Computed properties of PuGa (Pm-3m)

PuGa was derived from PuGa (I4/mmm) by relaxing it anew from the CsCl type structure.

Structure relaxed by PBEsol in the program VASP. Also run on that structure: the hybrid HSE06 (our DFT code).

Computing times, on virtual CPUs of a shared AMD EPYC server
Method | k-points | One run
PBEsol (VASP) | 10×10×10 | not given
v2-sregTM (VASP) | 10×10×10 | not given
r2SCAN+SOC (VASP) | 10×10×10 | not given
r2SCAN (our DFT code) | 10×10×10 | 22 s on 1 CPU
HSE06 (our DFT code) | 8×8×8 | 2.3 min on 2 CPUs
One run is the wall time to compute the 2-atom cell from scratch, at fixed geometry with those k-points, plus any analysis of its bands, orbitals and charges, which differs between methods.

A machine-learned potential finds that this structure, once disturbed, distorts and gains at least 55 meV per atom. In compounds of U, Np and Pu the orbital moment opposes the spin and is usually the larger, so a spin moment doesn't compare with a measured moment. Several 5f metals to which DFT gives moments, such as δ-Pu and UAl2, really have no magnetic order. Spin-orbit coupling is strong in a 5f shell, and a method leaves it out unless its name or settings say otherwise. Spin-orbit coupling splits 5f bands by about 1 eV, so the gaps, masses and densities of states of a method without it are rough. Energies that count from Pu use its fcc form with parallel spins, and not the stable α phase. PBEsol: Without a Hubbard U, the 5f levels lie too near the Fermi level, and PBEsol's volumes for magnetic 5f compounds are typically 4 to 5% below the measured ones. HSE06: A partly filled 5f shell can settle in one of several states, which need not be the lowest, nor the same in every cell. HSE06 tends to make a metal's bands too wide and its moments too large, so a GGA is often nearer to measurement. The density of states is a broadened average over interpolated bands, and can be 20% or more from the value at the Fermi level itself. Bulk PuGa (CsCl type) was computed with parallel spins. At its relaxed geometry under PBEsol, the lower of two antiparallel starts ends within 15 meV per magnetic atom, so the true order is left open.

The crystal is cubic (Pm-3m). Its primitive cell in extended XYZ format, in Å:
2
Lattice="3.4832 0 0 0 3.4832 0 0 0 3.4832" pbc="T T T"
Pu 0 0 0
Ga 1.742 1.742 1.742

At 0 K, PBEsol finds no imaginary vibration at the zone centre, though the machine-learned potential PET-OMat-S finds almost no stiffness against one strain. In PBEsol another structure, of space group I4/mmm, lies 104 meV/atom lower.

Method | Formation energy (eV/atom) | Spin moment per atom (μB) | Volume per atom (Å³) | Density of states at E_F (states/eV per atom)
PBEsol | −0.372 | 2.76 | 21.13 | 2.73
HSE06 | n/a | 2.72 | n/a | 1.47

It has no band gap in PBEsol, and the states at the Fermi level are mainly Pu f. It has none in HSE06 either. In our DFT code, PBEsol gives a formation energy of −0.415 eV/atom. r2SCAN in our DFT code disagrees on the volume per atom, giving 22.83 Å³. The machine-learned potential PET-OMat-S disagrees on the volume per atom, giving 22.66 Å³.